Relaxed structures: Ba2SrSn2Sb4

Films of Ba2SrSn2Sb4 with (010) faces were cut to different thicknesses. Each has the bulk's composition, and bare surfaces. Indices refer to the conventional cell of the ordered crystal (C2/m). The in-plane lattice was held at the bulk's, and all atoms relaxed.

Ba2SrSn2Sb4 (C2/m), relaxed in PBEsol:
{"group": "C2/m", "cell": {"a": 16.345, "b": 5.344, "c": 7.247, "beta": 106.64}, "sites": [["Ba", "4i", 0.1372, 0, 0.6045], ["Sb", "4i", 0.0056, 0.5, 0.3016], ["Sb", "4i", 0.2117, 0, 0.1982], ["Sn", "4i", 0.1596, 0.5, 0.0273], ["Sr", "2a", 0, 0, 0]]}

Ba2SrSn2Sb4 (C2/m), relaxed in r2SCAN+rVV10:
{"group": "C2/m", "cell": {"a": 16.595, "b": 5.327, "c": 7.494, "beta": 107.02}, "sites": [["Ba", "4i", 0.1369, 0, 0.5924], ["Sb", "4i", 0.0073, 0.5, 0.7071], ["Sb", "4i", 0.2119, 0, 0.1967], ["Sn", "4i", 0.1648, 0.5, 0.0256], ["Sr", "2a", 0, 0, 0]]}

The (010) surface of Ba2SrSn2Sb4 (C2/m), 5.3 Å film, relaxed in r2SCAN:
18
Lattice="16.2629 -0.0441 0 -1.2178 7.5243 0 0 0 15.6725" pbc="T T F"
Sr 7.523 3.74 6.232
Sn 2.193 1.25 6.442
Sn 12.852 6.23 6.442
Sb 4.283 3.388 6.517
Sb 10.762 4.092 6.517
Ba 10.813 0.324 6.64
Ba 4.232 7.156 6.64
Sb 15.798 2.3 7.234
Sb -0.753 5.18 7.234
Sb 7.987 1.396 8.438
Sb 7.058 6.084 8.438
Ba 12.973 3.372 9.033
Ba 2.072 4.108 9.033
Sb 3.24 0.352 9.156
Sn 5.329 2.49 9.23
Sn 9.716 4.99 9.23
Sb 11.805 7.128 9.156
Sr 0 0 9.441

The (010) surface of Ba2SrSn2Sb4 (C2/m), 5.3 Å film, relaxed in PBEsol:
18
Lattice="15.8688 -0.0038 0 -1.1707 7.152 0 0 0 15.6725" pbc="T T F"
Sr 7.349 3.574 5.971
Sb 4.157 3.196 6.425
Sb 10.542 3.952 6.425
Ba 10.582 0.275 6.646
Sn 2.015 0.975 6.563
Sn 12.684 6.174 6.563
Ba 4.116 6.873 6.646
Sb 15.305 2.099 7.27
Sb -0.607 5.049 7.27
Sb 7.913 1.471 8.403
Sb 6.785 5.677 8.403
Ba 12.636 3.295 9.026
Ba 2.063 3.853 9.026
Sn 5.335 2.6 9.109
Sn 9.364 4.549 9.109
Sb 3.193 0.378 9.247
Sb 11.506 6.77 9.247
Sr 0 0 9.702

The (010) surface of Ba2SrSn2Sb4 (C2/m), 5.3 Å film, relaxed in r2SCAN+rVV10:
18
Lattice="16.0843 -0.0485 0 -1.2068 7.3966 0 0 0 15.6725" pbc="T T F"
Sr 7.439 3.674 6.126
Sn 2.112 1.162 6.491
Sb 4.211 3.31 6.476
Sb 10.666 4.038 6.476
Sn 12.765 6.186 6.491
Ba 10.719 0.3 6.618
Ba 4.158 7.048 6.618
Sb 15.572 2.218 7.252
Sb -0.694 5.13 7.252
Sb 7.952 1.408 8.421
Sb 6.926 5.94 8.421
Ba 12.804 3.325 9.054
Ba 2.074 4.023 9.054
Sb 3.228 0.364 9.197
Sn 5.327 2.512 9.181
Sn 9.551 4.836 9.181
Sb 11.65 6.985 9.197
Sr 0 0 9.546

The (010) surface of Ba2SrSn2Sb4 (C2/m), 8.0 Å film, relaxed in r2SCAN:
27
Lattice="16.2629 -0.0441 0 -1.2178 7.5243 0 0 0 18.3451" pbc="T T F"
Sn 2.302 1.544 6.349
Sn 12.743 5.936 6.349
Sb 15.805 2.294 6.627
Sb 10.921 3.622 6.568
Sb 4.124 3.859 6.568
Sb -0.76 5.186 6.627
Ba 10.724 0.073 6.915
Ba 4.321 7.408 6.915
Sr 7.523 3.74 7.074
Sr 0 0 9.173
Sb 3.144 0.561 9.173
Sb 8.526 1.381 9.173
Sn 5.035 2.972 9.173
Ba 13.505 3.285 9.173
Ba 1.54 4.195 9.173
Sn 10.01 4.508 9.173
Sb 6.519 6.1 9.173
Sb 11.901 6.92 9.173
Sr 7.523 3.74 11.272
Ba 10.724 0.073 11.431
Ba 4.321 7.408 11.431
Sb 15.805 2.294 11.718
Sb -0.76 5.186 11.718
Sb 10.921 3.622 11.777
Sb 4.124 3.859 11.777
Sn 2.302 1.544 11.996
Sn 12.743 5.936 11.996

The (010) surface of Ba2SrSn2Sb4 (C2/m), 8.0 Å film, relaxed in PBEsol:
27
Lattice="15.8688 -0.0038 0 -1.1707 7.152 0 0 0 18.3451" pbc="T T F"
Sn 2.204 1.242 6.373
Sn 12.494 5.906 6.373
Sb 15.348 2.141 6.617
Sb 4.032 3.569 6.562
Sb 10.666 3.579 6.562
Sb -0.65 5.007 6.617
Ba 10.403 0.092 6.905
Sr 7.349 3.574 6.898
Ba 4.295 7.056 6.905
Sr 0 0 9.173
Sb 3.113 0.376 9.173
Sb 8.25 1.411 9.173
Sn 5.021 2.793 9.173
Ba 13.166 3.262 9.173
Ba 1.532 3.886 9.173
Sn 9.677 4.356 9.173
Sb 6.448 5.738 9.173
Sb 11.585 6.772 9.173
Ba 10.403 0.092 11.44
Sr 7.349 3.574 11.447
Ba 4.295 7.056 11.44
Sb 15.348 2.141 11.728
Sb -0.65 5.007 11.728
Sb 4.032 3.569 11.783
Sb 10.666 3.579 11.783
Sn 2.204 1.242 11.972
Sn 12.494 5.906 11.972

The (010) surface of Ba2SrSn2Sb4 (C2/m), 8.0 Å film, relaxed in r2SCAN+rVV10:
27
Lattice="16.0843 -0.0485 0 -1.2068 7.3966 0 0 0 18.3451" pbc="T T F"
Sn 2.255 1.441 6.35
Sn 12.622 5.907 6.35
Sb 15.597 2.222 6.611
Sb 10.809 3.587 6.56
Sb 4.068 3.761 6.56
Sb -0.72 5.126 6.611
Ba 10.586 0.064 6.901
Ba 4.292 7.284 6.901
Sr 7.439 3.674 7.011
Sr 0 0 9.173
Sb 3.134 0.518 9.173
Sb 8.382 1.378 9.173
Sn 5.003 2.941 9.173
Ba 13.361 3.248 9.173
Ba 1.517 4.1 9.173
Sn 9.874 4.407 9.173
Sb 6.495 5.97 9.173
Sb 11.744 6.83 9.173
Sr 7.439 3.674 11.334
Ba 10.586 0.064 11.444
Ba 4.292 7.284 11.444
Sb 15.597 2.222 11.734
Sb -0.72 5.126 11.734
Sb 10.809 3.587 11.785
Sb 4.068 3.761 11.785
Sn 2.255 1.441 11.995
Sn 12.622 5.907 11.995

The (010) surface of Ba2SrSn2Sb4 (C2/m), 10.7 Å film, relaxed in r2SCAN:
36
Lattice="16.2629 -0.0441 0 -1.2178 7.5243 0 0 0 21.0176" pbc="T T F"
Sn 2.284 1.482 6.2
Sn 12.761 5.998 6.2
Sb 4.19 3.669 6.408
Sb 10.855 3.811 6.408
Ba 10.726 0.291 6.749
Ba 4.319 7.189 6.749
Sr 7.523 3.74 6.835
Sb 15.826 2.288 6.854
Sb -0.781 5.192 6.854
Sb 3.173 0.331 8.964
Sb 7.56 1.41 9.035
Sb 7.485 6.071 9.035
Sb 11.872 7.149 8.964
Sn 4.9 2.708 9.082
Sn 10.145 4.773 9.082
Ba 13.463 3.388 9.261
Ba 1.582 4.092 9.261
Sr 0 0 9.443
Sr 7.523 3.74 11.575
Ba 10.323 0.308 11.757
Ba 4.722 7.172 11.757
Sn 2.622 1.032 11.935
Sn 12.423 6.448 11.935
Sb -0.037 2.33 11.983
Sb 15.082 5.15 11.983
Sb 4.35 3.409 12.053
Sb 10.695 4.071 12.053
Sr 0 0 14.182
Sb 7.959 1.408 14.164
Sb 7.086 6.072 14.164
Ba 13.059 3.405 14.269
Ba 1.986 4.075 14.269
Sb 3.332 0.071 14.61
Sb 11.713 7.409 14.61
Sn 5.238 2.258 14.818
Sn 9.807 5.222 14.818

The (010) surface of Ba2SrSn2Sb4 (C2/m), 10.7 Å film, relaxed in PBEsol:
36
Lattice="15.8688 -0.0038 0 -1.1707 7.152 0 0 0 21.0176" pbc="T T F"
Sn 2.146 1.148 6.313
Sn 12.552 6 6.313
Sb 4.075 3.354 6.358
Sb 10.623 3.794 6.358
Sr 7.349 3.574 6.633
Ba 10.42 0.303 6.753
Ba 4.278 6.845 6.753
Sb 15.346 2.129 6.872
Sb -0.648 5.019 6.872
Sb 7.786 1.423 8.994
Sb 6.912 5.725 8.994
Sb 3.181 0.235 9.058
Sn 4.949 2.661 9.064
Sn 9.749 4.487 9.064
Sb 11.517 6.913 9.058
Ba 13.119 3.351 9.318
Ba 1.579 3.797 9.318
Sr 0 0 9.466
Sr 7.349 3.574 11.551
Ba 10.099 0.219 11.7
Ba 4.599 6.929 11.7
Sn 2.4 0.913 11.954
Sb 15.432 2.147 12.024
Sb 4.168 3.339 11.959
Sb 10.53 3.809 11.959
Sb -0.734 5.001 12.024
Sn 12.298 6.235 11.954
Sb 7.872 1.442 14.146
Sb 6.826 5.707 14.146
Ba 12.798 3.267 14.265
Ba 1.9 3.881 14.265
Sr 0 0 14.385
Sb 3.274 0.22 14.66
Sn 5.203 2.426 14.705
Sn 9.495 4.722 14.705
Sb 11.424 6.928 14.66

The (010) surface of Ba2SrSn2Sb4 (C2/m), 10.7 Å film, relaxed in r2SCAN+rVV10:
36
Lattice="16.0843 -0.0485 0 -1.2068 7.3966 0 0 0 21.0176" pbc="T T F"
Sn 2.226 1.37 6.232
Sn 12.652 5.978 6.232
Sb 4.129 3.555 6.38
Sb 10.748 3.794 6.38
Ba 10.598 0.287 6.736
Ba 4.28 7.061 6.736
Sr 7.439 3.674 6.764
Sb 15.61 2.218 6.863
Sb -0.733 5.13 6.863
Sb 3.168 0.304 8.995
Sb 7.566 1.401 9.022
Sb 7.311 5.947 9.022
Sb 11.709 7.044 8.995
Sn 4.888 2.697 9.073
Sn 9.989 4.652 9.073
Ba 13.306 3.344 9.291
Ba 1.572 4.004 9.291
Sr 0 0 9.45
Sr 7.439 3.674 11.567
Ba 10.218 0.282 11.726
Ba 4.66 7.066 11.726
Sn 2.551 0.978 11.945
Sn 12.327 6.371 11.945
Sb -0.127 2.273 11.995
Sb 4.27 3.37 12.023
Sb 10.607 3.978 12.023
Sb 15.005 5.075 11.995
Sb 7.913 1.408 14.155
Sb 6.965 5.94 14.155
Sr 0 0 14.254
Ba 12.926 3.339 14.282
Ba 1.952 4.009 14.282
Sb 3.309 0.119 14.638
Sb 11.568 7.229 14.638
Sn 5.213 2.304 14.786
Sn 9.664 5.044 14.786
